Tetragonal Mg3ZnZr4Bi4 from first principles

This crystal was derived from MgZrBi (P4/nmm) by replacing 25% of the Mg by Zn in an ordered pattern.

We optimised the atoms and lattice with plane-wave r2SCAN, keeping the symmetry. For comparison we relaxed it with the hybrid HSE06 and PBEsol.

Computing times, on virtual CPUs of a shared AMD EPYC server
Method | k-points | One run
r2SCAN | 6×6×6 | 1.7 min on 1 CPU
PBEsol | 6×6×6 | 75 s on 1 CPU
HSE06 | 6×6×6 | 63 s on 12 CPUs
One run is the wall time to compute the 12-atom cell from scratch, at fixed geometry with those k-points, plus any analysis of its bands, orbitals and charges, which differs between methods.

HSE06 tends to make a metal's bands too wide and its moments too large, so a GGA is often nearer to measurement. The density of states is a broadened average over interpolated bands, and can be 20% or more from the value at the Fermi level itself.

Formation energy (eV/atom): r2SCAN gives −0.408, HSE06 gives −0.433, PBEsol gives −0.377
Volume per atom (Å³): r2SCAN gives 24.14, HSE06 gives 23.91, PBEsol gives 23.50
Bulk modulus (GPa): PBEsol gives 65
Density of states within 0.4 eV of E_F (states/eV per atom): r2SCAN gives 0.43, HSE06 gives 0.34, PBEsol gives 0.43
Shear modulus (GPa): PBEsol gives 32
Debye temperature from elasticity (K): PBEsol gives 234

It has no band gap in r2SCAN, and the states at the Fermi level are mainly Zr d. It has none in HSE06 either.

At 0 K, r2SCAN finds no imaginary vibration at the zone centre. Its r2SCAN energy of mixing from MgZrBi and ZnZrBi in the P4/nmm structure is +7 meV/atom.

The crystal is tetragonal (I4mm). Its primitive cell in POSCAR format:
Mg3ZnZr4Bi4
1.0
-4.3985 4.3985 0
-4.3985 -4.3985 0
4.3985 0 7.4863
Zn Mg Zr Bi
1 3 4 4
Direct
0.8831 0.8831 0.2662
0.4084 0.4084 0.3168
0.5967 0.0967 0.6934
0.0967 0.5967 0.6934
0.0034 0.0034 0.0052
0.5019 0.5019 0.0052
0.0034 0.5019 0.0052
0.5019 0.0034 0.0052
0.0979 0.0979 0.6959
0.6048 0.6048 0.7095
0.401 0.901 0.302
0.901 0.401 0.302